Trigonal InGa3N2Sb2 from first principles

InGa3N2Sb2 was derived from InGa3N2P2 (P3m1; itself made from GaN by substitution) by replacing P by Sb.

How was it computed?
Structure relaxed by PBEsol in the program VASP. Relaxed separately: the machine-learned potential PET-OMAD-S.

Computing times, on virtual CPUs of a shared server
Method | k-points | One run
PBEsol (VASP) | 11×11×3 | 3.7 min on 1 CPU
SCAN (VASP) | 11×11×3 | 5.2 min on 4 CPUs
PET-OMAD-S | n/a | under 1 s on 1 CPU
One run is the wall time to compute the 8-atom cell from scratch, at fixed geometry with those k-points, plus any analysis of its bands, orbitals and charges, which differs between methods.

The density of states is a broadened average over interpolated bands, and can be 20% or more from the value at the Fermi level itself.

Where are the atoms?
The crystal is trigonal (P3m1). Its primitive cell in POSCAR format:
InGa3N2Sb2
1.0
3.7609 0 0
-1.8805 3.257 0
0 0 13.2327
N Sb Ga In
2 2 3 1
Direct
0.6667 0.3333 0.4398
0.6667 0.3333 0.9274
0.3333 0.6667 0.1893
0.3333 0.6667 0.6771
0.6667 0.3333 0.2944
0.3333 0.6667 0.4697
0.6667 0.3333 0.7817
0.3333 0.6667 0.9706

What is known of its stability?
At 0 K, PET-OMAD-S finds it unstable against strain. In PBEsol it is unstable against its elements.

What does the calculation predict?
Property | Method and value
Formation energy (eV/atom) | PBEsol gives 0.139, PET-OMAD-S gives 0.139
Volume per atom (Å³) | PBEsol gives 20.26, PET-OMAD-S gives 20.30
Density of states at E_F (states/eV per atom) | PBEsol gives 0.32

It has no band gap in PBEsol. Local-orbital revPBE+D3(BJ) in the program CP2K has no result, as it failed a test of convergence.